Relaxed structures: Ga6P4AsSb

One point defect at a time was put into Ga6P4AsSb: Sb-on-P antisite (site 1 of 4); P vacancy (site 2 of 4); Sb-on-Ga antisite (site 1 of 6). The perfect cell has 24 atoms. Its lattice was held, and the atoms relaxed.

Ga6P4AsSb (Pm), relaxed in LDA (GPAW):
{"group": "Pm", "cell": {"a": 6.818, "b": 3.938, "c": 9.65, "beta": 90.11}, "sites": [["As", "1a", 0.3331, 0, 0.4169], ["Ga", "1a", 0.0024, 0, 0.004], ["Ga", "1a", 0.3336, 0, 0.6719], ["Ga", "1a", 0.6537, 0, 0.317], ["Ga", "1b", 0.1785, 0.5, 0.3241], ["Ga", "1b", 0.4978, 0.5, 0.9964], ["Ga", "1b", 0.8334, 0.5, 0.6855], ["P", "1a", 0.0032, 0, 0.759], ["P", "1a", 0.6643, 0, 0.0736], ["P", "1b", 0.1696, 0.5, 0.0806], ["P", "1b", 0.4973, 0.5, 0.7524], ["Sb", "1b", 0.8331, 0.5, 0.4186]]}

A neutral Sb-on-P antisite (site 1 of 4) in Ga6P4AsSb (Pm), 24-atom cell, relaxed in r2SCAN (our DFT code):
24
Lattice="0 7.9192 0 -6.8629 -3.9596 -0.001 0.0015 -3.9596 9.7112" pbc="T T T"
Ga -6.843 -3.952 0.035
Ga -6.843 -0.008 0.035
Ga -3.436 1.98 0.138
P -5.7 -1.98 0.785
P -2.292 -0.023 0.762
P -5.722 1.98 0.768
P -2.292 3.983 0.762
Ga -5.637 -1.98 3.14
Ga -2.379 -0.02 3.104
Ga -5.662 1.98 3.076
Ga -2.379 3.98 3.104
As -4.601 -3.988 3.998
As -4.601 0.028 3.998
Sb -1.12 -1.98 4.082
Sb -1.15 1.98 4.059
Ga -4.637 -4.077 6.457
Ga -4.637 0.118 6.457
Ga -0.984 -1.98 6.648
Ga -1.144 1.98 6.65
Sb -3.442 -1.98 7.298
P -3.451 1.98 7.308
P -6.83 -3.953 7.377
P -6.83 -0.007 7.377
Ga -3.453 -5.939 9.679

A neutral Sb-on-P antisite (site 1 of 4) in Ga6P4AsSb (Pm), 24-atom cell, relaxed in PBEsol (our DFT code):
24
Lattice="0 7.8992 0 -6.8385 -3.9496 0.0025 -0.0035 -3.9496 9.69" pbc="T T T"
Ga -6.819 -3.941 0.04
Ga -6.819 -0.009 0.04
Ga -3.421 1.975 0.141
P -5.68 -1.975 0.785
P -2.283 -0.025 0.758
P -5.703 1.975 0.762
P -2.283 3.974 0.758
Ga -5.618 -1.975 3.135
Ga -2.372 -0.023 3.096
Ga -5.646 1.975 3.065
Ga -2.372 3.973 3.096
As -4.589 -3.979 3.992
As -4.589 0.03 3.992
Sb -1.115 -1.975 4.083
Sb -1.15 1.975 4.052
Ga -4.626 -4.07 6.445
Ga -4.626 0.12 6.445
Ga -0.98 -1.975 6.642
Ga -1.144 1.975 6.637
Sb -3.435 -1.975 7.283
P -3.442 1.975 7.295
P -6.809 -3.94 7.366
P -6.809 -0.01 7.366
Ga -3.446 -5.924 9.659

A neutral Sb-on-P antisite (site 1 of 4) in Ga6P4AsSb (Pm), 24-atom cell, relaxed in LDA (GPAW):
24
Lattice="0 7.876 0 -6.8181 -3.938 0.0065 -0.0093 -3.938 9.6503" pbc="T T T"
Ga -6.801 -3.929 0.042
Ga -6.801 -0.009 0.042
Ga -3.412 1.969 0.133
P -5.664 -1.969 0.785
P -2.276 -0.024 0.758
P -5.687 1.969 0.763
P -2.276 3.962 0.758
Ga -5.609 -1.969 3.135
Ga -2.359 -0.02 3.097
Ga -5.635 1.969 3.069
Ga -2.359 3.958 3.097
As -4.575 -3.965 3.982
As -4.575 0.027 3.982
Sb -1.146 1.969 4.036
Sb -1.116 -1.969 4.061
Ga -4.611 -4.048 6.422
Ga -4.611 0.11 6.422
Ga -0.996 -1.969 6.6
Ga -1.144 1.969 6.6
P -6.795 -3.928 7.333
Sb -3.429 -1.969 7.255
P -6.795 -0.01 7.333
P -3.434 1.969 7.264
Ga -3.439 -5.907 9.623

A neutral P vacancy (site 2 of 4) in Ga6P4AsSb (Pm), 24-atom cell, relaxed in r2SCAN (our DFT code):
23
Lattice="0 7.9192 0 -6.8629 -3.9596 -0.001 0.0015 -3.9596 9.7112" pbc="T T T"
Ga -6.841 0 0.043
P -5.829 -2.069 0.701
P -2.396 0 0.674
P -5.829 2.069 0.701
P -2.33 3.96 0.732
Ga -5.688 -2.031 3.075
Ga -2.271 0 3.056
Ga -5.688 2.031 3.075
Ga -2.353 3.96 3.083
As -4.547 0 3.901
As -4.571 -3.96 4.039
Sb -1.116 -2.016 4.249
Sb -1.116 2.016 4.249
Ga -4.079 0 6.31
Ga -4.623 -3.96 6.534
Ga -1.007 -2.158 6.982
Ga -1.007 2.158 6.982
P -3.435 -2.006 7.332
P -3.435 2.006 7.332
P 0 0 7.401
Ga -0.234 3.96 9.275
Ga -3.553 -5.97 9.709
Ga -3.553 -1.949 9.709

A neutral P vacancy (site 2 of 4) in Ga6P4AsSb (Pm), 24-atom cell, relaxed in PBEsol (our DFT code):
23
Lattice="0 7.8992 0 -6.8385 -3.9496 0.0025 -0.0035 -3.9496 9.69" pbc="T T T"
Ga -6.816 0 0.035
P -5.818 -2.069 0.695
P -2.39 0 0.665
P -5.818 2.069 0.695
P -2.321 3.95 0.72
Ga -2.26 0 3.041
Ga -5.679 -2.029 3.064
Ga -5.679 2.029 3.064
Ga -2.341 3.95 3.065
As -4.541 0 3.886
As -4.559 -3.95 4.037
Sb -1.123 -2.011 4.267
Sb -1.123 2.011 4.267
Ga -4.051 0 6.294
Ga -4.616 -3.95 6.531
Ga -0.985 -2.194 6.996
Ga -0.985 2.194 6.996
P -3.414 -2.011 7.317
P -3.414 2.011 7.317
P -0.019 0 7.37
Ga -0.233 3.95 9.249
Ga -3.551 -5.954 9.688
Ga -3.551 -1.945 9.688

A neutral P vacancy (site 2 of 4) in Ga6P4AsSb (Pm), 24-atom cell, relaxed in LDA (GPAW):
23
Lattice="0 7.876 0 -6.8181 -3.938 0.0065 -0.0093 -3.938 9.6503" pbc="T T T"
Ga -3.536 -1.998 0.006
Ga -6.797 0 0.039
Ga -3.536 1.998 0.006
P -5.808 -2.071 0.691
P -2.376 0 0.671
P -5.808 2.071 0.691
P -2.312 3.938 0.725
Ga -5.67 -2.025 3.061
Ga -2.241 0 3.052
Ga -5.67 2.025 3.061
Ga -2.325 3.938 3.072
As -4.529 0 3.866
As -4.545 -3.938 4.025
Sb -1.118 -2.007 4.25
Sb -1.118 2.007 4.25
Ga -4.059 0 6.267
Ga -4.609 -3.938 6.503
Ga -0.985 -2.193 6.955
Ga -0.985 2.193 6.955
P -3.406 -2.007 7.287
P -0.028 0 7.333
P -3.406 2.007 7.287
Ga -0.243 3.938 9.189

A neutral Sb-on-Ga antisite (site 1 of 6) in Ga6P4AsSb (Pm), 24-atom cell, relaxed in r2SCAN (our DFT code):
24
Lattice="0 7.9192 0 -6.8629 -3.9596 -0.001 0.0015 -3.9596 9.7112" pbc="T T T"
Sb -0.008 3.96 0.276
P -2.299 0 0.67
P -5.563 -2.2 0.809
P -5.563 2.2 0.809
P -2.591 3.96 0.771
Ga -2.377 0 3.025
Ga -2.442 3.96 3.112
Ga -5.605 -2.011 3.151
Ga -5.605 2.011 3.151
Sb -1.139 -1.978 4.026
As -4.567 0 4.004
Sb -1.139 1.978 4.026
As -4.596 -3.96 4.142
Ga -4.568 0 6.501
Ga -4.563 -3.96 6.591
Ga -1.143 -1.99 6.643
Ga -1.143 1.99 6.643
P -3.441 -1.972 7.276
P -6.835 0 7.323
P -3.441 1.972 7.276
P -6.853 -3.96 7.386
Ga -3.429 -1.999 9.613
Ga -3.429 1.999 9.613
Ga -6.859 0 9.681

A neutral Sb-on-Ga antisite (site 1 of 6) in Ga6P4AsSb (Pm), 24-atom cell, relaxed in PBEsol (our DFT code):
24
Lattice="0 7.8992 0 -6.8385 -3.9496 0.0025 -0.0035 -3.9496 9.69" pbc="T T T"
Sb -0.025 3.95 0.3
P -2.282 0 0.665
P -5.539 -2.193 0.805
P -5.539 2.193 0.805
P -2.611 3.95 0.78
Ga -2.361 0 3.014
Ga -5.584 -2.001 3.14
Ga -5.584 2.001 3.14
Ga -2.453 3.95 3.115
Sb -1.135 -1.978 4.018
As -4.545 0 3.998
Sb -1.135 1.978 4.018
As -4.602 -3.95 4.147
Ga -4.553 0 6.489
Ga -4.558 -3.95 6.592
Ga -1.136 -1.98 6.631
Ga -1.136 1.98 6.631
P -3.429 -1.967 7.252
P -6.811 0 7.304
P -3.429 1.967 7.252
P -6.835 -3.95 7.393
Ga -3.414 -2.003 9.583
Ga -3.414 2.003 9.583
Ga -6.837 0 9.655

A neutral Sb-on-Ga antisite (site 1 of 6) in Ga6P4AsSb (Pm), 24-atom cell, relaxed in LDA (GPAW):
24
Lattice="0 7.876 0 -6.8181 -3.938 0.0065 -0.0093 -3.938 9.6503" pbc="T T T"
Sb -0.022 3.938 0.294
P -2.276 0 0.672
P -5.53 -2.177 0.802
P -5.53 2.177 0.802
P -2.585 3.938 0.783
Ga -2.35 0 3.022
Ga -5.578 -1.994 3.138
Ga -5.578 1.994 3.138
Ga -2.435 3.938 3.123
Sb -1.133 -1.97 4.004
As -4.537 0 3.985
Sb -1.133 1.97 4.004
As -4.591 -3.938 4.13
Ga -4.546 0 6.457
Ga -4.552 -3.938 6.564
Ga -1.136 -1.972 6.592
Ga -1.136 1.972 6.592
P -3.423 -1.96 7.218
P -3.423 1.96 7.218
P -6.797 0 7.269
P -6.82 -3.938 7.371
Ga -3.406 -1.997 9.548
Ga -3.406 1.997 9.548
Ga -0.009 3.938 9.61
